Relaxed structures: In8PAs3Sb4

One point defect at a time was put into In8PAs3Sb4: Sb-on-As antisite (site 2 of 3); P interstitial. The perfect cell has 48 atoms. Its lattice was held, and the atoms relaxed.

A neutral Sb-on-As antisite (site 2 of 3) in In8PAs3Sb4 (R3m), 48-atom cell, relaxed in r2SCAN:
48
Lattice="0 7.729 0 6.6935 3.8645 0 -2.2312 -1.2882 -29.1698" pbc="T T T"
In 0.017 2.586 -28.75
In 2.214 6.45 -28.751
In 4.461 10.286 -28.751
As 0.015 2.585 -26.12
As 2.216 6.449 -26.121
As 4.462 10.288 -26.121
In 4.462 5.153 -25.4
In 2.231 1.288 -25.281
In 0 5.153 -25.281
As 2.231 1.288 -22.623
As 0 5.153 -22.623
Sb 4.462 5.153 -22.611
In 2.13 3.806 -21.745
In 0.101 7.671 -21.745
In 4.462 7.845 -21.745
P 2.215 3.855 -19.184
P 0.016 7.72 -19.184
P 4.463 7.748 -19.184
In -0.005 2.573 -18.479
In 4.462 2.582 -18.479
In 2.236 6.438 -18.479
As -0.005 2.573 -15.83
As 4.463 2.583 -15.829
As 2.237 6.438 -15.829
In 2.231 1.288 -15.042
In 0 5.153 -15.042
In 4.463 5.153 -15.025
Sb 2.231 1.289 -12.205
Sb 0 5.152 -12.205
Sb 4.463 5.153 -12.193
In 2.229 3.863 -11.163
In 0.002 7.727 -11.164
In 4.462 7.732 -11.164
Sb -0.003 0 -8.346
Sb 2.235 3.867 -8.345
Sb 4.461 7.727 -8.346
In 0.003 2.578 -7.306
In 2.228 6.443 -7.297
In 4.462 10.301 -7.297
Sb 0 2.576 -4.495
Sb 2.23 6.442 -4.484
Sb 4.463 10.304 -4.484
In 2.228 1.291 -3.435
In 0.001 5.148 -3.435
In 4.464 5.154 -3.439
Sb 2.219 1.296 -0.629
Sb 0 5.138 -0.629
Sb 4.475 5.16 -0.633

A neutral Sb-on-As antisite (site 2 of 3) in In8PAs3Sb4 (R3m), 48-atom cell, relaxed in PBEsol:
48
Lattice="0 7.6934 0 6.6627 3.8467 0 -2.2209 -1.2822 -29.0018" pbc="T T T"
In 0.018 2.575 -28.569
In 2.202 6.422 -28.569
In 4.442 10.236 -28.569
As 0.015 2.573 -25.954
As 2.206 6.42 -25.953
As 4.442 10.241 -25.953
In 4.442 5.129 -25.233
In 2.221 1.282 -25.118
In 0 5.129 -25.118
As 2.221 1.282 -22.476
As 0 5.129 -22.476
Sb 4.442 5.129 -22.46
In 2.12 3.789 -21.605
In 0.101 7.635 -21.605
In 4.442 7.81 -21.605
P 2.206 3.838 -19.058
P 0.016 7.684 -19.059
P 4.442 7.712 -19.059
In -0.006 2.561 -18.389
In 4.442 2.572 -18.389
In 2.228 6.408 -18.389
As -0.005 2.561 -15.742
As 4.442 2.572 -15.741
As 2.228 6.408 -15.741
In 2.221 1.283 -14.99
In 0 5.129 -14.99
In 4.442 5.129 -14.967
Sb 2.22 1.283 -12.158
Sb 0 5.128 -12.158
Sb 4.443 5.13 -12.141
In 2.219 3.846 -11.115
In 0.004 7.69 -11.115
In 4.44 7.698 -11.115
Sb 2.222 3.847 -8.311
Sb 0.002 7.689 -8.311
Sb 4.439 7.697 -8.311
In -0.002 2.563 -7.272
In 4.441 2.566 -7.257
In 2.222 6.41 -7.257
Sb -0.001 2.564 -4.477
Sb 4.441 2.565 -4.461
Sb 2.221 6.41 -4.461
In 2.216 1.284 -3.411
In -0.001 5.123 -3.411
In 4.445 5.131 -3.408
Sb 2.207 1.29 -0.623
Sb 0 5.112 -0.623
Sb 4.456 5.137 -0.621

A neutral P interstitial in In8PAs3Sb4 (R3m), 48-atom cell, spin-polarized, relaxed in r2SCAN:
49
Lattice="0 7.729 0 6.6935 3.8645 0 -2.2312 -1.2882 -29.1698" pbc="T T T"
In -0.062 2.612 -28.779
In 4.413 2.608 -28.753
In 2.18 6.465 -28.751
As -0.103 2.634 -26.148
As 4.374 2.628 -26.119
As 2.141 6.488 -26.118
In 2.12 1.351 -25.362
In -0.093 5.2 -25.317
In 4.374 5.207 -25.317
As 2.102 1.36 -22.729
As -0.101 5.203 -22.664
As 4.366 5.211 -22.664
In -0.095 0.055 -21.884
In 2.134 3.915 -21.883
In 4.332 7.801 -21.925
P 3.692 8.171 -19.464
P -0.17 0.006 -19.314
P 2.14 4.005 -19.313
In 4.274 2.863 -18.495
In 1.888 6.459 -18.496
In 0.331 2.383 -18.4
P 4.92 7.477 -17.863
As 2.371 6.347 -15.879
As 4.615 10.235 -15.877
As 0.309 2.399 -15.72
In 0.165 5.025 -15.097
In 4.657 5.077 -15.094
In 2.491 8.868 -14.947
Sb 0.086 5.087 -12.243
Sb 4.565 5.112 -12.24
Sb 2.384 8.93 -12.133
In 2.333 3.821 -11.203
In 0.092 7.664 -11.201
In 4.607 7.647 -11.103
Sb 2.289 3.834 -8.375
Sb 0.059 7.695 -8.373
Sb 4.537 7.687 -8.301
In 0.081 2.53 -7.292
In 2.278 6.402 -7.309
In 4.519 10.287 -7.314
Sb 0.015 2.57 -4.482
Sb 4.464 2.576 -4.5
Sb 2.237 6.436 -4.494
In -0.001 5.155 -3.45
In 4.468 5.15 -3.445
In 2.241 9.01 -3.436
Sb 2.186 1.314 -0.63
Sb 4.415 5.18 -0.636
Sb 6.633 9.051 -0.642

A neutral P interstitial in In8PAs3Sb4 (R3m), 48-atom cell, spin-polarized, relaxed in PBEsol:
49
Lattice="0 7.6934 0 6.6627 3.8467 0 -2.2209 -1.2822 -29.0018" pbc="T T T"
In -0.06 2.583 -28.602
In 4.398 2.572 -28.57
In 2.171 6.412 -28.565
As -0.094 2.591 -25.988
As 4.366 2.579 -25.952
As 2.138 6.422 -25.949
In 2.117 1.31 -25.206
In 4.365 5.147 -25.162
In -0.083 5.137 -25.138
As 2.114 1.304 -22.591
As -0.073 5.127 -22.497
As 4.367 5.143 -22.529
In -0.076 0.013 -21.751
In 4.331 7.717 -21.773
In 2.161 3.839 -21.735
P 3.634 8.039 -19.345
P -0.132 -0.003 -19.197
P 2.231 3.89 -19.183
In 4.369 2.758 -18.362
In 1.889 6.338 -18.433
In 0.343 2.374 -18.34
P 5.108 7.759 -17.804
As 2.343 6.375 -15.819
As 0.238 2.44 -15.661
As 4.549 10.258 -15.729
In 0.132 5.056 -15.07
In 4.577 5.128 -15.006
In 2.42 8.88 -14.895
Sb 0.06 5.098 -12.211
Sb 4.514 5.138 -12.166
Sb 2.339 8.919 -12.081
In 2.286 3.837 -11.156
In 0.058 7.655 -11.148
In 4.564 7.663 -11.041
Sb 2.256 3.834 -8.343
Sb 0.034 7.677 -8.336
Sb 4.496 7.675 -8.255
In 0.062 2.536 -7.251
In 2.244 6.39 -7.272
In 4.472 10.262 -7.266
Sb 0.007 2.555 -4.458
Sb 4.431 2.568 -4.471
Sb 2.215 6.405 -4.473
In -0.013 5.129 -3.424
In 4.436 5.13 -3.414
In 2.222 8.964 -3.406
Sb 2.179 1.287 -0.62
Sb 4.401 5.135 -0.626
Sb 6.6 8.988 -0.636
